Relaxed structures: Pd2AuSn

One point defect at a time was put into Pd2AuSn: Au-on-Pd antisite; O interstitial. The perfect cell has 32 atoms. Its lattice was held, and the atoms relaxed.

Pd2AuSn (P4/mmm), relaxed in BEEF-vdW (VASP) (doubtful: it relaxed to a cell whose proportions differ from the given one's by over 8%):
{"group": "P4/mmm", "cell": {"a": 4.377, "c": 3.718}, "sites": [["Au", "1a", 0, 0, 0], ["Pd", "2e", 0, 0.5, 0.5], ["Sn", "1c", 0.5, 0.5, 0]]}

A neutral Au-on-Pd antisite in Pd2AuSn (P4/mmm), 32-atom cell, relaxed in r2SCAN (our DFT code):
{"group": "Immm", "cell": {"a": 8.34, "b": 8.34, "c": 15.478}, "sites": [["Au", "2d", 0, 0.5, 0], ["Au", "8l", 0, 0.2493, 0.126], ["Au", "8l", 0, 0.2519, 0.3752], ["Pd", "2a", 0, 0, 0], ["Pd", "2b", 0, 0.5, 0.5], ["Pd", "2c", 0, 0, 0.5], ["Pd", "4i", 0, 0, 0.2483], ["Pd", "4j", 0, 0.5, 0.2499], ["Pd", "8k", 0.25, 0.25, 0.25], ["Pd", "8n", 0.249, 0.2547, 0], ["Sn", "8m", 0.2435, 0, 0.3713], ["Sn", "8m", 0.2492, 0.5, 0.3765]]}

A neutral Au-on-Pd antisite in Pd2AuSn (P4/mmm), 32-atom cell, relaxed in PBEsol (our DFT code):
{"group": "Immm", "cell": {"a": 8.273, "b": 8.273, "c": 15.381}, "sites": [["Au", "2c", 0, 0, 0.5], ["Au", "8l", 0, 0.2482, 0.1248], ["Au", "8l", 0, 0.2504, 0.3741], ["Pd", "2a", 0, 0, 0], ["Pd", "2b", 0, 0.5, 0.5], ["Pd", "2d", 0, 0.5, 0], ["Pd", "4i", 0, 0, 0.2501], ["Pd", "4j", 0, 0.5, 0.2517], ["Pd", "8k", 0.25, 0.25, 0.25], ["Pd", "8n", 0.2492, 0.2459, 0.5], ["Sn", "8m", 0.2437, 0.5, 0.1285], ["Sn", "8m", 0.2493, 0, 0.1237]]}

A neutral Au-on-Pd antisite in Pd2AuSn (P4/mmm), 32-atom cell, relaxed in BEEF-vdW (VASP) (doubtful: it relaxed to a cell whose proportions differ from the given one's by over 8%):
{"group": "Immm", "cell": {"a": 8.755, "b": 8.755, "c": 14.87}, "sites": [["Au", "2a", 0, 0, 0], ["Au", "8l", 0, 0.2494, 0.1254], ["Au", "8l", 0, 0.25, 0.3745], ["Pd", "2b", 0, 0.5, 0.5], ["Pd", "2c", 0, 0, 0.5], ["Pd", "2d", 0, 0.5, 0], ["Pd", "4i", 0, 0, 0.2503], ["Pd", "4j", 0, 0.5, 0.246], ["Pd", "8k", 0.25, 0.25, 0.25], ["Pd", "8n", 0.249, 0.2521, 0.5], ["Sn", "8m", 0.2429, 0.5, 0.3714], ["Sn", "8m", 0.2489, 0, 0.3763]]}

A neutral O interstitial in Pd2AuSn (P4/mmm), 32-atom cell, relaxed in r2SCAN (our DFT code):
{"group": "I4/mmm", "cell": {"a": 8.34, "c": 15.478}, "sites": [["Au", "16m", 0.2447, 0.2447, 0.3764], ["O", "2b", 0, 0, 0.5], ["Pd", "8i", 0, 0.2358, 0], ["Pd", "8j", 0, 0.2891, 0.5], ["Pd", "16n", 0, 0.2514, 0.2473], ["Sn", "4e", 0, 0, 0.1256], ["Sn", "4e", 0, 0, 0.3644], ["Sn", "8g", 0, 0.5, 0.1284]]}

A neutral O interstitial in Pd2AuSn (P4/mmm), 32-atom cell, relaxed in PBEsol (our DFT code):
{"group": "I4/mmm", "cell": {"a": 8.273, "c": 15.381}, "sites": [["Au", "16m", 0.2449, 0.2449, 0.3762], ["O", "2b", 0, 0, 0.5], ["Pd", "8i", 0, 0.2372, 0], ["Pd", "8j", 0, 0.285, 0.5], ["Pd", "16n", 0, 0.252, 0.2471], ["Sn", "4e", 0, 0, 0.1257], ["Sn", "4e", 0, 0, 0.3628], ["Sn", "8g", 0, 0.5, 0.1275]]}

A neutral O interstitial in Pd2AuSn (P4/mmm), 32-atom cell, relaxed in BEEF-vdW (VASP) (doubtful: it relaxed to a cell whose proportions differ from the given one's by over 8%):
{"group": "I4/mmm", "cell": {"a": 8.755, "c": 14.87}, "sites": [["Au", "16m", 0.2451, 0.2451, 0.124], ["O", "2a", 0, 0, 0], ["Pd", "8i", 0, 0.2833, 0], ["Pd", "8j", 0, 0.2383, 0.5], ["Pd", "16n", 0, 0.2537, 0.2532], ["Sn", "4e", 0, 0, 0.1412], ["Sn", "4e", 0, 0, 0.3743], ["Sn", "8g", 0, 0.5, 0.1268]]}
